Crystal record: Ti4Cr3N7 (C2/m)

Ti4Cr3N7 was modelled from Zr4Cr3N7 (C2/m; itself made from ZrN by substitution) by replacing Zr by Ti.

How was it computed?
PBEsol: plane-wave DFT (VASP), gave the structure
SevenNet-l3i5: machine-learned potential, relaxed for itself

Computing times, on virtual CPUs of a shared Intel Xeon server
Method | k-points | One run
PBEsol (VASP) | 7×7×4 | 2.7 min on 8 CPUs
HSE03 (VASP) | 4×4×3 | 52 min on 16 CPUs
SevenNet-l3i5 | n/a | 1.5 s on 1 CPU
One run is the wall time to compute the 14-atom cell from scratch, at fixed geometry with those k-points, plus any analysis of its bands, orbitals and charges, which differs between methods.

The density of states is a broadened average over interpolated bands, and can be 20% or more from the value at the Fermi level itself. The spins were started parallel, and another order may lie lower.

Where are the atoms?
The crystal is monoclinic (C2/m). Its primitive cell in POSCAR format:
Ti4Cr3N7
1.0
4.605 -2.0826 0.0261
4.605 2.0826 0.0261
-0.9558 0 6.5124
N Cr Ti
7 3 4
Direct
0.8546 0.8546 0.5697
0.1454 0.1454 0.4303
0.4318 0.4318 0.2883
0.7119 0.7119 0.1434
0 0 0
0.2881 0.2881 0.8566
0.5682 0.5682 0.7117
0.5 0.5 0
0.3561 0.3561 0.573
0.6439 0.6439 0.427
0.2145 0.2145 0.1489
0.7855 0.7855 0.8511
0.0705 0.0705 0.7109
0.9295 0.9295 0.2891

What does the calculation predict?
Property | PBEsol | SevenNet-l3i5
Formation energy (eV/atom) | −1.365 | −1.177
Spin moment per atom (μB) | 0.41 | n/a
Volume per atom (Å³) | 8.93 | 9.36
Bulk modulus (GPa) | n/a | 224
Density of states within 0.4 eV of E_F (states/eV per atom) | 0.43 | n/a

It has no band gap in PBEsol, and the states at the Fermi level are mainly Cr d and Ti d.

What is known of its stability?
At 0 K, SevenNet-l3i5 finds no imaginary vibration in a supercell of 56 atoms.